Relaxed structures: CaAuBi

In CaAuBi, every Ca atom was replaced by Mg, Sr or Ba. Each began in the structure of CaAuBi, and the atoms and the lattice relaxed within its symmetry.

CaAuBi (P63/mmc), unstable to distortion according to a learned potential, relaxed in LDA (VASP):
{"group": "P6_3/mmc", "cell": {"a": 4.726, "c": 7.862}, "sites": [["Au", "2c", "1/3", "2/3", 0.25], ["Bi", "2d", "1/3", "2/3", 0.75], ["Ca", "2a", 0, 0, 0]]}

CaAuBi (P63/mmc), unstable to distortion according to a learned potential, relaxed in SCAN (VASP):
{"group": "P6_3/mmc", "cell": {"a": 4.727, "c": 8.266}, "sites": [["Au", "2c", "1/3", "2/3", 0.25], ["Bi", "2d", "1/3", "2/3", 0.75], ["Ca", "2a", 0, 0, 0]]}

CaAuBi (P63/mmc), unstable to distortion according to a learned potential, relaxed in HSE06 (our DFT code):
{"group": "P6_3/mmc", "cell": {"a": 4.792, "c": 8.293}, "sites": [["Au", "2c", "1/3", "2/3", 0.25], ["Bi", "2d", "1/3", "2/3", 0.75], ["Ca", "2a", 0, 0, 0]]}

MgAuBi (P63/mmc), unstable to distortion according to a learned potential, relaxed in PBEsol (GPAW):
{"group": "P6_3/mmc", "cell": {"a": 5.036, "c": 6.133}, "sites": [["Au", "2c", "1/3", "2/3", 0.25], ["Bi", "2d", "1/3", "2/3", 0.75], ["Mg", "2a", 0, 0, 0]]}

MgAuBi (P63/mmc), unstable to distortion according to a learned potential, relaxed in LDA (VASP):
{"group": "P6_3/mmc", "cell": {"a": 4.995, "c": 6.064}, "sites": [["Au", "2c", "1/3", "2/3", 0.25], ["Bi", "2d", "1/3", "2/3", 0.75], ["Mg", "2a", 0, 0, 0]]}

MgAuBi (P63/mmc), unstable to distortion according to a learned potential, relaxed in SCAN (VASP):
{"group": "P6_3/mmc", "cell": {"a": 5.009, "c": 6.147}, "sites": [["Au", "2c", "1/3", "2/3", 0.25], ["Bi", "2d", "1/3", "2/3", 0.75], ["Mg", "2a", 0, 0, 0]]}

MgAuBi (P63/mmc), unstable to distortion according to a learned potential, relaxed in HSE06 (our DFT code):
{"group": "P6_3/mmc", "cell": {"a": 5.065, "c": 6.2}, "sites": [["Au", "2c", "1/3", "2/3", 0.25], ["Bi", "2d", "1/3", "2/3", 0.75], ["Mg", "2a", 0, 0, 0]]}

SrAuBi (P63/mmc), relaxed in r2SCAN (our DFT code):
{"group": "P6_3/mmc", "cell": {"a": 4.851, "c": 8.836}, "sites": [["Au", "2c", "1/3", "2/3", 0.25], ["Bi", "2d", "1/3", "2/3", 0.75], ["Sr", "2a", 0, 0, 0]]}

SrAuBi (P63/mmc), relaxed in PBEsol (GPAW):
{"group": "P6_3/mmc", "cell": {"a": 4.819, "c": 8.665}, "sites": [["Au", "2c", "1/3", "2/3", 0.25], ["Bi", "2d", "1/3", "2/3", 0.75], ["Sr", "2a", 0, 0, 0]]}

SrAuBi (P63/mmc), relaxed in LDA (VASP):
{"group": "P6_3/mmc", "cell": {"a": 4.776, "c": 8.481}, "sites": [["Au", "2c", "1/3", "2/3", 0.25], ["Bi", "2d", "1/3", "2/3", 0.75], ["Sr", "2a", 0, 0, 0]]}

SrAuBi (P63/mmc), relaxed in SCAN (VASP):
{"group": "P6_3/mmc", "cell": {"a": 4.794, "c": 8.859}, "sites": [["Au", "2c", "1/3", "2/3", 0.25], ["Bi", "2d", "1/3", "2/3", 0.75], ["Sr", "2a", 0, 0, 0]]}

SrAuBi (P63/mmc), relaxed in HSE06 (our DFT code):
{"group": "P6_3/mmc", "cell": {"a": 4.852, "c": 8.858}, "sites": [["Au", "2c", "1/3", "2/3", 0.25], ["Bi", "2d", "1/3", "2/3", 0.75], ["Sr", "2a", 0, 0, 0]]}

BaAuBi (P63/mmc), relaxed in r2SCAN (our DFT code):
{"group": "P6_3/mmc", "cell": {"a": 4.929, "c": 9.427}, "sites": [["Au", "2c", "1/3", "2/3", 0.25], ["Ba", "2a", 0, 0, 0], ["Bi", "2d", "1/3", "2/3", 0.75]]}

BaAuBi (P63/mmc), relaxed in PBEsol (GPAW):
{"group": "P6_3/mmc", "cell": {"a": 4.885, "c": 9.263}, "sites": [["Au", "2c", "1/3", "2/3", 0.25], ["Ba", "2a", 0, 0, 0], ["Bi", "2d", "1/3", "2/3", 0.75]]}

BaAuBi (P63/mmc), relaxed in LDA (VASP):
{"group": "P6_3/mmc", "cell": {"a": 4.839, "c": 9.063}, "sites": [["Au", "2c", "1/3", "2/3", 0.25], ["Ba", "2a", 0, 0, 0], ["Bi", "2d", "1/3", "2/3", 0.75]]}

BaAuBi (P63/mmc), relaxed in SCAN (VASP):
{"group": "P6_3/mmc", "cell": {"a": 4.87, "c": 9.467}, "sites": [["Au", "2c", "1/3", "2/3", 0.25], ["Ba", "2a", 0, 0, 0], ["Bi", "2d", "1/3", "2/3", 0.75]]}

BaAuBi (P63/mmc), relaxed in HSE06 (our DFT code):
{"group": "P6_3/mmc", "cell": {"a": 4.924, "c": 9.449}, "sites": [["Au", "2c", "1/3", "2/3", 0.25], ["Ba", "2a", 0, 0, 0], ["Bi", "2d", "1/3", "2/3", 0.75]]}

SrAuBi (P63/mmc), held on the lattice of CaAuBi, relaxed in r2SCAN (our DFT code):
{"group": "P6_3/mmc", "cell": {"a": 4.788, "c": 8.264}, "sites": [["Au", "2c", "1/3", "2/3", 0.25], ["Bi", "2d", "1/3", "2/3", 0.75], ["Sr", "2a", 0, 0, 0]]}

SrAuBi (P63/mmc), held on the lattice of CaAuBi, relaxed in PBEsol (GPAW):
{"group": "P6_3/mmc", "cell": {"a": 4.767, "c": 8.063}, "sites": [["Au", "2c", "1/3", "2/3", 0.25], ["Bi", "2d", "1/3", "2/3", 0.75], ["Sr", "2a", 0, 0, 0]]}

SrAuBi (P63/mmc), held on the lattice of CaAuBi, relaxed in LDA (VASP):
{"group": "P6_3/mmc", "cell": {"a": 4.725, "c": 7.862}, "sites": [["Au", "2c", "1/3", "2/3", 0.25], ["Bi", "2d", "1/3", "2/3", 0.75], ["Sr", "2a", 0, 0, 0]]}

SrAuBi (P63/mmc), held on the lattice of CaAuBi, relaxed in SCAN (VASP):
{"group": "P6_3/mmc", "cell": {"a": 4.729, "c": 8.256}, "sites": [["Au", "2c", "1/3", "2/3", 0.25], ["Bi", "2d", "1/3", "2/3", 0.75], ["Sr", "2a", 0, 0, 0]]}

SrAuBi (P63/mmc), held on the lattice of CaAuBi, relaxed in HSE06 (our DFT code):
{"group": "P6_3/mmc", "cell": {"a": 4.793, "c": 8.286}, "sites": [["Au", "2c", "1/3", "2/3", 0.25], ["Bi", "2d", "1/3", "2/3", 0.75], ["Sr", "2a", 0, 0, 0]]}
